Relaxed structures: Ag

Films of Ag with (0001) faces were cut to different thicknesses. Each has the bulk's composition, and bare surfaces. The in-plane lattice was held at the bulk's, and all atoms relaxed.

The (0001) surface of Ag (P63/mmc), 7.2 Å film, relaxed in PBE (GPAW):
3
Lattice="2.9167 0 0 -1.4584 2.526 0 0 0 17.8323" pbc="T T F"
Ag 0 1.684 6.527
Ag 0 0 8.916
Ag 1.458 0.842 11.306
